Relaxed structures: LaRu4P12

Biaxial strain was applied to LaRu4P12 in the (111) plane. Positive strain is tensile. Indices refer to the conventional cell of the ordered crystal (Im-3). The atoms and the rest of the lattice relaxed, so that the only stress is the imposed one.

LaRu4P12 (Im-3), -0.8% biaxial strain in the (111) plane, relaxed in r2SCAN (VASP):
{"group": "R-3", "cell": {"a": 11.333, "c": 7.03}, "sites": [["La", "3a", 0, 0, 0], ["P", "18f", 0.024, 0.1911, 0.3347], ["P", "18f", 0.0458, 0.5943, 0.8092], ["Ru", "3b", 0, 0, 0.5], ["Ru", "9d", 0, 0.5, 0.5]]}

LaRu4P12 (Im-3), -0.8% biaxial strain in the (111) plane, relaxed in PBEsol (VASP):
{"group": "R-3", "cell": {"a": 11.263, "c": 6.991}, "sites": [["La", "3a", 0, 0, 0], ["P", "18f", 0.0228, 0.1902, 0.3349], ["P", "18f", 0.0459, 0.595, 0.8075], ["Ru", "3b", 0, 0, 0.5], ["Ru", "9d", 0, 0.5, 0.5]]}

LaRu4P12 (Im-3), -1.6% biaxial strain in the (111) plane, relaxed in r2SCAN (VASP):
{"group": "R-3", "cell": {"a": 11.242, "c": 7.065}, "sites": [["La", "3a", 0, 0, 0], ["P", "18f", 0.0242, 0.1912, 0.3345], ["P", "18f", 0.0452, 0.5936, 0.8085], ["Ru", "3b", 0, 0, 0.5], ["Ru", "9d", 0, 0.5, 0.5]]}

LaRu4P12 (Im-3), -1.6% biaxial strain in the (111) plane, relaxed in PBEsol (VASP):
{"group": "R-3", "cell": {"a": 11.172, "c": 7.03}, "sites": [["La", "3a", 0, 0, 0], ["P", "18f", 0.0232, 0.1902, 0.3347], ["P", "18f", 0.0452, 0.5942, 0.8067], ["Ru", "3b", 0, 0, 0.5], ["Ru", "9d", 0, 0.5, 0.5]]}

LaRu4P12 (Im-3), -2.4% biaxial strain in the (111) plane, relaxed in r2SCAN (VASP):
{"group": "R-3", "cell": {"a": 11.15, "c": 7.101}, "sites": [["La", "3a", 0, 0, 0], ["P", "18f", 0.0245, 0.1912, 0.3344], ["P", "18f", 0.0446, 0.5929, 0.8079], ["Ru", "3b", 0, 0, 0.5], ["Ru", "9d", 0, 0.5, 0.5]]}

LaRu4P12 (Im-3), -2.4% biaxial strain in the (111) plane, relaxed in PBEsol (VASP):
{"group": "R-3", "cell": {"a": 11.081, "c": 7.069}, "sites": [["La", "3a", 0, 0, 0], ["P", "18f", 0.0236, 0.1904, 0.3345], ["P", "18f", 0.0444, 0.5933, 0.8058], ["Ru", "3b", 0, 0, 0.5], ["Ru", "9d", 0, 0.5, 0.5]]}

LaRu4P12 (Im-3), -2.4% biaxial strain in the (111) plane, other dimensions held, relaxed in r2SCAN (VASP):
{"group": "R-3", "cell": {"a": 11.15, "c": 6.996}, "sites": [["La", "3a", 0, 0, 0], ["P", "18f", 0.0243, 0.1913, 0.3346], ["P", "18f", 0.0451, 0.5936, 0.8086], ["Ru", "3b", 0, 0, 0.5], ["Ru", "9d", 0, 0.5, 0.5]]}

LaRu4P12 (Im-3), -2.4% biaxial strain in the (111) plane, other dimensions held, relaxed in PBEsol (VASP):
{"group": "R-3", "cell": {"a": 11.081, "c": 6.953}, "sites": [["La", "3a", 0, 0, 0], ["P", "18f", 0.0233, 0.1905, 0.3348], ["P", "18f", 0.0451, 0.5941, 0.8069], ["Ru", "3b", 0, 0, 0.5], ["Ru", "9d", 0, 0.5, 0.5]]}
